Relaxed structures: WTiSiGe

In WTiSiGe, one W atom in 8 was replaced by Nb, Mo or Ta. All runs used one cell of 32 atoms, in which the atoms and the lattice relaxed.

Nb substituting for W in WTiSiGe (Pmm2), 1 in 8, relaxed in r2SCAN:
32
Lattice="-4.8537 6.2404 -0.0004 -4.8537 -6.2404 -0.0004 -4.8532 0 8.0388" pbc="T T T"
W -7.169 -1.567 0.014
W -2.315 -1.553 0.014
W -2.3 1.56 0.036
W -7.163 1.56 0.125
Ge -5.31 -4.68 2.021
Si -7.876 -3.098 2
Ge -5.448 -1.542 2.01
Si -7.927 -0.117 1.989
Si -3.022 -0.022 2
Ge -5.309 1.56 2.004
Si -7.927 3.237 1.989
Ge -5.448 4.663 2.01
Nb -7.191 1.56 3.921
W -7.152 -4.68 3.966
W -7.165 -1.577 4
W -7.165 4.697 4
Ti -9.56 -3.119 4.059
Ti -9.631 -0.022 4.059
Ti -4.706 -0.001 4.06
Ti -9.631 3.142 4.059
Ge -7.841 -3.155 6.047
Si -10.418 -1.575 6.026
Si -5.564 -1.545 6.026
Ge -12.695 0.035 6.047
Ge -7.871 -0.012 6.032
Si -10.396 1.56 6.029
Si -5.537 1.56 6.037
Ge -7.871 3.132 6.032
Ti -9.603 -3.114 8
Ti -14.456 -0.006 8
Ti -9.593 -0.004 7.998
Ti -9.593 3.124 7.998

Nb substituting for W in WTiSiGe (Pmm2), 1 in 8, relaxed in PBEsol:
32
Lattice="-4.8406 6.1488 -0.0005 -4.8406 -6.1488 -0.0005 -4.8399 0 8.05" pbc="T T T"
W -7.142 -1.543 0.013
W -2.301 -1.531 0.013
W -2.288 1.537 0.017
W -7.137 1.537 0.089
Ge -5.34 -4.612 2.02
Si -7.856 -3.069 2.003
Ge -5.43 -1.52 2.012
Si -7.899 -0.089 1.993
Si -3.015 -0.005 2.004
Ge -5.341 1.537 2.007
Si -7.899 3.163 1.993
Ge -5.43 4.594 2.012
W -7.127 -4.612 3.99
W -7.139 -1.55 4.008
Nb -7.161 1.537 3.961
W -7.139 4.624 4.008
Ti -9.532 -3.074 4.053
Ti -9.595 -0.019 4.053
Ti -4.691 0 4.054
Ti -9.595 3.094 4.053
Si -10.368 -1.553 6.035
Si -5.527 -1.521 6.035
Ge -7.877 -0.017 6.042
Si -10.348 1.537 6.037
Si -5.5 1.537 6.046
Ge -7.877 3.092 6.042
Ge -7.848 -3.097 6.053
Ge -12.689 0.022 6.052
Ti -9.569 -3.07 8.023
Ti -14.409 -0.005 8.022
Ti -9.563 -0.003 8.021
Ti -9.563 3.077 8.021

Mo substituting for W in WTiSiGe (Pmm2), 1 in 8, relaxed in r2SCAN:
32
Lattice="-4.8388 6.1988 -0.0006 -4.8388 -6.1988 -0.0006 -4.838 0 8.0608" pbc="T T T"
W -7.142 -1.55 0.035
W -2.303 -1.549 0.035
W -7.135 1.55 0.038
W -2.295 1.55 0.035
Ge -5.38 -4.649 2.017
Si -7.86 -3.103 2.012
Ge -5.396 -1.546 2.015
Si -7.856 0.002 2.017
Si -3.021 0.004 2.013
Ge -5.393 1.55 2.017
Si -7.856 3.097 2.017
Ge -5.396 4.645 2.015
W -7.134 -4.649 3.994
W -7.144 -1.554 3.993
Mo -7.133 1.55 3.994
W -7.144 4.653 3.993
Ti -9.554 -3.101 4.063
Ti -9.561 -0.006 4.063
Ti -4.715 0.002 4.063
Ti -9.561 3.105 4.063
Ge -7.841 -3.102 6.047
Si -10.392 -1.553 6.045
Si -5.554 -1.547 6.045
Ge -12.68 0.002 6.046
Ge -7.836 0.004 6.04
Si -10.38 1.55 6.043
Si -5.545 1.55 6.046
Ge -7.836 3.095 6.04
Ti -9.556 -3.097 8.029
Ti -14.395 -0.002 8.029
Ti -9.555 -0.001 8.025
Ti -9.555 3.101 8.025

Mo substituting for W in WTiSiGe (Pmm2), 1 in 8, relaxed in PBEsol:
32
Lattice="-4.8264 6.1241 -0.0007 -4.8264 -6.1241 -0.0007 -4.8254 0 8.0516" pbc="T T T"
W -7.12 -1.532 0.027
W -2.293 -1.53 0.027
W -7.113 1.531 0.029
W -2.286 1.531 0.027
Ge -5.377 -4.593 2.014
Si -7.845 -3.065 2.01
Ge -5.39 -1.528 2.012
Si -7.839 0.004 2.016
Si -3.018 0.003 2.011
Ge -5.39 1.531 2.016
Si -7.839 3.059 2.016
Ge -5.39 4.59 2.012
W -7.113 -4.593 3.997
W -7.121 -1.535 3.996
Mo -7.111 1.531 3.997
W -7.121 4.597 3.996
Ti -9.529 -3.063 4.051
Ti -9.533 -0.005 4.051
Ti -4.703 0.001 4.052
Ti -9.533 3.067 4.051
Ge -7.842 -3.063 6.04
Si -10.341 -1.533 6.038
Si -5.515 -1.529 6.038
Ge -12.668 0.001 6.039
Ge -7.836 0.005 6.032
Si -10.331 1.531 6.037
Si -5.51 1.531 6.037
Ge -7.836 3.057 6.032
Ti -9.53 -3.06 8.027
Ti -14.356 -0.002 8.026
Ti -9.529 -0.001 8.023
Ti -9.529 3.063 8.023

Ta substituting for W in WTiSiGe (Pmm2), 1 in 8, relaxed in r2SCAN:
32
Lattice="-4.8571 6.235 -0.0004 -4.8571 -6.235 -0.0004 -4.8566 0 8.0348" pbc="T T T"
W -7.171 -1.564 0.015
W -2.313 -1.553 0.015
W -2.303 1.559 0.034
W -7.17 1.559 0.119
Ge -5.333 -4.676 2.017
Si -7.879 -3.094 2.002
Ge -5.447 -1.545 2.009
Si -7.931 -0.109 1.986
Si -3.022 -0.024 2.002
Ge -5.319 1.559 2.003
Si -7.931 3.226 1.986
Ge -5.447 4.662 2.009
Ta -7.195 1.559 3.922
W -7.157 -4.676 3.966
W -7.165 -1.567 3.998
W -7.165 4.684 3.998
Ti -9.568 -3.114 4.056
Ti -9.631 -0.016 4.054
Ti -4.711 -0.003 4.056
Ti -9.631 3.134 4.054
Ge -7.85 -3.147 6.04
Si -10.422 -1.571 6.023
Si -5.564 -1.547 6.023
Ge -12.707 0.029 6.04
Ge -7.883 -0.013 6.033
Si -10.41 1.559 6.027
Si -5.543 1.559 6.033
Ge -7.883 3.131 6.033
Ti -9.607 -3.113 7.996
Ti -14.464 -0.004 7.995
Ti -9.599 -0.003 7.999
Ti -9.599 3.12 7.999

Ta substituting for W in WTiSiGe (Pmm2), 1 in 8, relaxed in PBEsol:
32
Lattice="-4.853 6.1313 -0.0003 -4.853 -6.1313 -0.0003 -4.8527 0 8.0506" pbc="T T T"
W -7.155 -1.538 0.014
W -2.302 -1.527 0.014
W -2.294 1.533 0.015
W -7.154 1.533 0.091
Ge -5.368 -4.598 2.018
Si -7.876 -3.058 2.005
Ge -5.446 -1.516 2.013
Si -7.927 -0.086 1.99
Si -3.023 -0.008 2.005
Ge -5.355 1.533 2.006
Si -7.927 3.152 1.99
Ge -5.446 4.581 2.013
W -7.143 -4.598 3.991
W -7.151 -1.536 4.008
Ta -7.175 1.533 3.961
W -7.151 4.601 4.008
Ti -9.552 -3.065 4.054
Ti -9.616 -0.016 4.054
Ti -4.699 -0.001 4.054
Ti -9.616 3.081 4.054
Si -10.396 -1.548 6.036
Si -5.543 -1.517 6.036
Ge -7.905 -0.018 6.047
Si -10.383 1.533 6.041
Si -5.516 1.533 6.046
Ge -7.905 3.084 6.047
Ge -7.869 -3.085 6.052
Ge -12.722 0.019 6.052
Ti -9.591 -3.062 8.022
Ti -14.444 -0.003 8.021
Ti -9.585 -0.002 8.023
Ti -9.585 3.068 8.023
